Orthorhombic Ti8PbGe3 from first principles

Ti8PbGe3 was derived from Ti2Sn (P63/mmc) by replacing Sn by Ge, then replacing 25% of the Ge by Pb in an ordered pattern.

Our DFT code relaxed the cell in r2SCAN, with our DFT code's soft PAW datasets, plane waves to 500 eV, Gaussian smearing of 0.1 eV. That geometry also served for the hybrid HISS (our DFT code). A copy was also relaxed with PBEsol (our DFT code).

Computing times, on virtual CPUs of a shared AMD EPYC server
Method | k-points | One run
r2SCAN (our DFT code) | 8×8×8 | 3.8 min on 1 CPU
r2SCAN (VASP) | 8×8×8 | not given
PBEsol (our DFT code) | 8×8×8 | 2.7 min on 1 CPU
r2SCAN+SOC (our DFT code) | 8×8×8 | 3.3 min on 4 CPUs
HISS (our DFT code) | 8×8×8 | 3 min on 16 CPUs
One run is the wall time to compute the 12-atom cell from scratch, at fixed geometry with those k-points, plus any analysis of its bands, orbitals and charges, which differs between methods.

HISS tends to make a metal's bands too wide and its moments too large, so a GGA is often nearer to measurement. HISS is a doubly range-separated hybrid on PBE, with exact exchange only at middle range. The density of states is a broadened average over interpolated bands, and can be 20% or more from the value at the Fermi level itself.

The crystal is orthorhombic (Imm2). Its primitive cell in fractional coordinates:
a, b, c = 4.568, 7.111, 7.111 Å; α, β, γ = 80.13°, 108.73°, 71.27°
Ti 0.9949 0.0077 0.9976
Ti 0.0023 0.4997 0.5044
Ti 0.0023 0.2456 0.2503
Ti 0.9949 0.7524 0.7423
Ti 0.6664 0.4472 0.78
Ti 0.6664 0.97 0.3028
Ti 0.3487 0.5263 0.2237
Ti 0.3217 0.0533 0.6967
Pb 0.6641 0.7109 0.0391
Ge 0.6711 0.2039 0.5461
Ge 0.3335 0.292 0.9591
Ge 0.3335 0.7909 0.458

At 0 K, the machine-learned potential MACE-MPA-0 finds no imaginary vibration in a supercell of 24 atoms. Its r2SCAN energy of mixing from Ti2Ge and Ti2Pb in the P63/mmc structure is +24 meV/atom.

Property | Method and value
Formation energy (eV/atom) | r2SCAN gives −0.466, PBEsol gives −0.481
Volume per atom (Å³) | r2SCAN gives 16.43, PBEsol gives 16.04
Density of states within 0.4 eV of E_F (states/eV per atom) | r2SCAN gives 0.74, HISS gives 0.39, PBEsol gives 0.85

It has no band gap in r2SCAN, and the states at the Fermi level are mainly Ti d. It has none in HISS either.